Relaxed structures: Ba3Sc2NbO9

One point defect at a time was put into Ba3Sc2NbO9: Nb-on-Sc antisite; Ba vacancy (site 2 of 2); H interstitial. The perfect cell has 30 atoms. Its lattice was held, and the atoms relaxed.

Ba3Sc2NbO9 (P-3m1), relaxed in PBEsol:
{"group": "P-3m1", "cell": {"a": 5.812, "c": 7.144}, "sites": [["Ba", "1a", 0, 0, 0], ["Ba", "2d", "1/3", "2/3", 0.328], ["Nb", "1b", 0, 0, 0.5], ["O", "3e", 0, 0.5, 0], ["O", "6i", 0.1617, 0.3234, 0.6597], ["Sc", "2d", "1/3", "2/3", 0.8347]]}

A neutral Nb-on-Sc antisite in Ba3Sc2NbO9 (P-3m1), 30-atom cell, relaxed in PBEsol:
30
Lattice="5.8118 0 0 -2.9059 5.0332 0 0 0 14.2883" pbc="T T T"
O -1.45 2.518 0.017
O 1.45 2.518 0.017
O 0 5.03 0.017
Sc 2.906 1.678 1.114
Ba 0 3.355 2.275
O 1.407 0.813 2.509
O 4.405 0.813 2.509
O 2.906 3.408 2.509
Nb 0 0 3.53
O 0 1.679 4.794
Ba 2.906 1.678 4.763
O -1.452 4.194 4.794
O 1.452 4.194 4.794
Nb 0 3.355 5.997
O -1.409 2.542 7.069
O 1.409 2.542 7.069
O 0 4.983 7.069
Ba 0 0 7.186
Sc 2.906 1.678 8.38
O 1.41 0.814 9.502
O 4.402 0.814 9.502
O 2.906 3.405 9.502
Ba 0 3.355 9.583
Nb 0 0 10.72
O 0 1.628 11.817
O -1.496 4.219 11.817
O 1.496 4.219 11.817
Ba 2.906 1.678 11.974
Sc 0 3.355 13.151
Ba 0 0 14.238

A neutral Nb-on-Sc antisite in Ba3Sc2NbO9 (P-3m1), 30-atom cell, relaxed in r2SCAN:
30
Lattice="5.8511 0 0 -2.9255 5.0672 0 0 0 14.3802" pbc="T T T"
O -1.46 2.535 0.017
O 1.46 2.535 0.017
O 0 5.064 0.017
Sc 2.926 1.689 1.114
Ba 0 3.378 2.304
O 1.408 0.813 2.527
O 4.443 0.813 2.527
O 2.926 3.441 2.527
Nb 0 0 3.551
O 0 1.693 4.824
Ba 2.926 1.689 4.796
O -1.46 4.221 4.824
O 1.46 4.221 4.824
Nb 0 3.378 6.038
O -1.412 2.563 7.111
O 1.412 2.563 7.111
O 0 5.009 7.111
Ba 0 0 7.228
Sc 2.926 1.689 8.439
O 1.42 0.82 9.567
O 4.431 0.82 9.567
Ba 0 3.378 9.64
O 2.926 3.427 9.567
Nb 0 0 10.792
O 0 1.631 11.889
O -1.513 4.252 11.889
O 1.513 4.252 11.889
Ba 2.926 1.689 12.043
Sc 0 3.378 13.24
Ba 0 0 14.333

A neutral Ba vacancy (site 2 of 2) in Ba3Sc2NbO9 (P-3m1), 30-atom cell, relaxed in PBEsol:
29
Lattice="5.8118 0 0 -2.9059 5.0332 0 0 0 14.2883" pbc="T T T"
Ba 0 0 0.087
Sc 2.906 1.678 1.231
O 1.409 0.814 2.455
O 4.403 0.814 2.455
O 2.906 3.406 2.455
Nb 0 0 3.519
Ba 2.906 1.678 4.705
O 0 1.576 4.789
O -1.541 4.245 4.789
O 1.541 4.245 4.789
Sc 0 3.355 5.879
Ba 0 0 7.133
O -1.444 2.521 7.145
O 1.444 2.521 7.145
O 0 5.023 7.145
Sc 2.906 1.678 8.315
Ba 0 3.355 9.484
O 1.409 0.814 9.57
O 4.403 0.814 9.57
O 2.906 3.406 9.57
Nb 0 0 10.739
O 0 1.635 11.849
O -1.49 4.216 11.849
O 1.49 4.216 11.849
Ba 2.906 1.678 11.929
Sc 0 3.355 13.166
O 2.906 0.063 14.219
O 1.507 2.485 14.219
O 4.305 2.485 14.219

A neutral Ba vacancy (site 2 of 2) in Ba3Sc2NbO9 (P-3m1), 30-atom cell, relaxed in r2SCAN:
29
Lattice="5.8511 0 0 -2.9255 5.0672 0 0 0 14.3802" pbc="T T T"
Ba 0 0 0.086
Sc 2.926 1.689 1.241
O 1.413 0.816 2.472
O 4.438 0.816 2.472
O 2.926 3.435 2.472
Nb 0 0 3.537
Ba 2.926 1.689 4.735
O 0 1.586 4.811
O -1.552 4.274 4.811
O 1.552 4.274 4.811
Sc 0 3.378 5.915
Ba 0 0 7.183
O -1.456 2.538 7.187
O 1.456 2.538 7.187
O 0 5.059 7.187
Sc 2.926 1.689 8.366
Ba 0 3.378 9.548
O 1.415 0.817 9.636
O 4.436 0.817 9.636
O 2.926 3.433 9.636
Nb 0 0 10.809
O 0 1.639 11.925
O -1.506 4.248 11.925
O 1.506 4.248 11.925
Ba 2.926 1.689 12
Sc 0 3.378 13.254
O 2.926 0.059 14.319
O 1.514 2.504 14.319
O 4.337 2.504 14.319

A neutral H interstitial in Ba3Sc2NbO9 (P-3m1), 30-atom cell, relaxed in PBEsol:
31
Lattice="5.8118 0 0 -2.9059 5.0332 0 0 0 14.2883" pbc="T T T"
O 1.401 2.489 0.045
O -1.517 2.779 0.255
Sc 2.863 1.551 1.133
H 3.532 3.461 1.729
O 1.397 0.691 2.378
O 4.415 0.758 2.446
Ba 0.135 3.387 2.402
O 2.909 3.32 2.498
Nb 0.018 0.137 3.682
O 0.034 1.728 4.699
O 1.556 4.231 4.731
O -1.473 4.287 4.74
Ba 2.937 1.751 4.901
Sc 0.003 3.436 6.04
O -1.456 2.537 7.145
Ba 0.003 0.049 7.24
O 2.9 0.047 7.19
O 1.445 2.548 7.17
Sc 2.895 1.725 8.359
Ba -0.026 3.392 9.536
O 4.378 0.854 9.609
O 2.924 3.473 9.56
O 1.383 0.896 9.655
Nb 5.771 0.02 10.751
O 1.456 4.153 11.827
Ba 2.848 1.703 11.935
O -1.546 4.243 11.908
O -0.132 1.612 11.961
Sc -0.047 3.374 13.167
O 3.05 0.077 14.175
Ba 5.748 0.077 14.216

A neutral H interstitial in Ba3Sc2NbO9 (P-3m1), 30-atom cell, relaxed in r2SCAN:
31
Lattice="5.8511 0 0 -2.9255 5.0672 0 0 0 14.3802" pbc="T T T"
O 1.419 2.504 0.042
O -1.524 2.71 0.184
Sc 2.885 1.56 1.141
H 3.531 3.529 1.768
O 1.399 0.714 2.418
Ba 0.127 3.41 2.407
O 4.453 0.777 2.472
O 2.923 3.348 2.503
Nb 0.013 0.148 3.719
O 0.025 1.727 4.748
O 1.561 4.261 4.749
O -1.495 4.311 4.766
Ba 2.952 1.763 4.93
Sc 0.002 3.464 6.087
O 2.93 0.061 7.221
O -1.464 2.575 7.205
O 1.458 2.576 7.219
Ba 0.003 0.049 7.286
Sc 2.918 1.738 8.408
Ba -0.02 3.414 9.599
O 2.929 3.484 9.646
O 1.395 0.876 9.698
O 4.417 0.854 9.67
Nb 5.819 0.022 10.812
O 1.48 4.221 11.926
O -0.091 1.634 12.007
Ba 2.88 1.715 12.018
O -1.549 4.276 11.975
Sc -0.041 3.393 13.24
O 3.018 0.031 14.323
Ba 5.786 0.081 14.296
